Relaxed structures: Ag

Biaxial strain was applied to pure Ag in the (110) plane. Positive strain is tensile. The atoms and the rest of the lattice relaxed, so that the only stress is the imposed one.

Ag (Fm-3m), relaxed in r2SCAN (our DFT code):
{"group": "Fm-3m", "cell": {"a": 4.105}, "sites": [["Ag", "4a", 0, 0, 0]]}

Ag (Fm-3m), relaxed in MS-B86bl (VASP):
{"group": "Fm-3m", "cell": {"a": 4.097}, "sites": [["Ag", "4a", 0, 0, 0]]}

Ag (Fm-3m), relaxed in HSE06 (our DFT code):
{"group": "Fm-3m", "cell": {"a": 4.139}, "sites": [["Ag", "4a", 0, 0, 0]]}

Ag (Fm-3m), -1.5% biaxial strain in the (110) plane, relaxed in r2SCAN (our DFT code):
{"group": "Immm", "cell": {"a": 2.859, "b": 2.947, "c": 4.043}, "sites": [["Ag", "2a", 0, 0, 0]]}

Ag (Fm-3m), -1.5% biaxial strain in the (110) plane, relaxed in PBEsol (VASP):
{"group": "Immm", "cell": {"a": 2.823, "b": 2.909, "c": 3.992}, "sites": [["Ag", "2a", 0, 0, 0]]}

Ag (Fm-3m), -1.5% biaxial strain in the (110) plane, relaxed in MS-B86bl (VASP):
{"group": "Immm", "cell": {"a": 2.853, "b": 2.939, "c": 4.035}, "sites": [["Ag", "2a", 0, 0, 0]]}

Ag (Fm-3m), -1.5% biaxial strain in the (110) plane, relaxed in HSE06 (our DFT code):
{"group": "Immm", "cell": {"a": 2.883, "b": 2.997, "c": 4.077}, "sites": [["Ag", "2a", 0, 0, 0]]}

Ag (Fm-3m), -0.75% biaxial strain in the (110) plane, relaxed in r2SCAN (our DFT code):
{"group": "Immm", "cell": {"a": 2.881, "b": 2.925, "c": 4.074}, "sites": [["Ag", "2a", 0, 0, 0]]}

Ag (Fm-3m), -0.75% biaxial strain in the (110) plane, relaxed in PBEsol (VASP):
{"group": "Immm", "cell": {"a": 2.844, "b": 2.888, "c": 4.022}, "sites": [["Ag", "2a", 0, 0, 0]]}

Ag (Fm-3m), -0.75% biaxial strain in the (110) plane, relaxed in MS-B86bl (VASP):
{"group": "Immm", "cell": {"a": 2.875, "b": 2.918, "c": 4.066}, "sites": [["Ag", "2a", 0, 0, 0]]}

Ag (Fm-3m), -0.75% biaxial strain in the (110) plane, relaxed in HSE06 (our DFT code):
{"group": "Immm", "cell": {"a": 2.905, "b": 2.966, "c": 4.108}, "sites": [["Ag", "2a", 0, 0, 0]]}

Ag (Fm-3m), +0.75% biaxial strain in the (110) plane, relaxed in r2SCAN (our DFT code):
{"group": "Immm", "cell": {"a": 2.881, "b": 2.924, "c": 4.135}, "sites": [["Ag", "2a", 0, 0, 0]]}

Ag (Fm-3m), +0.75% biaxial strain in the (110) plane, relaxed in PBEsol (VASP):
{"group": "Immm", "cell": {"a": 2.845, "b": 2.887, "c": 4.083}, "sites": [["Ag", "2a", 0, 0, 0]]}

Ag (Fm-3m), +0.75% biaxial strain in the (110) plane, relaxed in MS-B86bl (VASP):
{"group": "Immm", "cell": {"a": 2.876, "b": 2.918, "c": 4.127}, "sites": [["Ag", "2a", 0, 0, 0]]}

Ag (Fm-3m), +0.75% biaxial strain in the (110) plane, relaxed in HSE06 (our DFT code):
{"group": "Immm", "cell": {"a": 2.897, "b": 2.949, "c": 4.17}, "sites": [["Ag", "2a", 0, 0, 0]]}

Ag (Fm-3m), +1.5% biaxial strain in the (110) plane, relaxed in r2SCAN (our DFT code):
{"group": "Immm", "cell": {"a": 2.863, "b": 2.946, "c": 4.166}, "sites": [["Ag", "2a", 0, 0, 0]]}

Ag (Fm-3m), +1.5% biaxial strain in the (110) plane, relaxed in PBEsol (VASP):
{"group": "Immm", "cell": {"a": 2.827, "b": 2.909, "c": 4.113}, "sites": [["Ag", "2a", 0, 0, 0]]}

Ag (Fm-3m), +1.5% biaxial strain in the (110) plane, relaxed in MS-B86bl (VASP):
{"group": "Immm", "cell": {"a": 2.859, "b": 2.94, "c": 4.158}, "sites": [["Ag", "2a", 0, 0, 0]]}

Ag (Fm-3m), +1.5% biaxial strain in the (110) plane, relaxed in HSE06 (our DFT code):
{"group": "Immm", "cell": {"a": 2.882, "b": 2.971, "c": 4.201}, "sites": [["Ag", "2a", 0, 0, 0]]}

Ag (Fm-3m), +1.5% biaxial strain in the (110) plane, other dimensions held, relaxed in r2SCAN (our DFT code):
{"group": "Immm", "cell": {"a": 2.902, "b": 2.946, "c": 4.166}, "sites": [["Ag", "2a", 0, 0, 0]]}

Ag (Fm-3m), +1.5% biaxial strain in the (110) plane, other dimensions held, relaxed in PBEsol (VASP):
{"group": "Immm", "cell": {"a": 2.866, "b": 2.909, "c": 4.113}, "sites": [["Ag", "2a", 0, 0, 0]]}

Ag (Fm-3m), +1.5% biaxial strain in the (110) plane, other dimensions held, relaxed in MS-B86bl (VASP):
{"group": "Immm", "cell": {"a": 2.897, "b": 2.94, "c": 4.158}, "sites": [["Ag", "2a", 0, 0, 0]]}

Ag (Fm-3m), +1.5% biaxial strain in the (110) plane, other dimensions held, relaxed in HSE06 (our DFT code):
{"group": "Immm", "cell": {"a": 2.927, "b": 2.971, "c": 4.201}, "sites": [["Ag", "2a", 0, 0, 0]]}
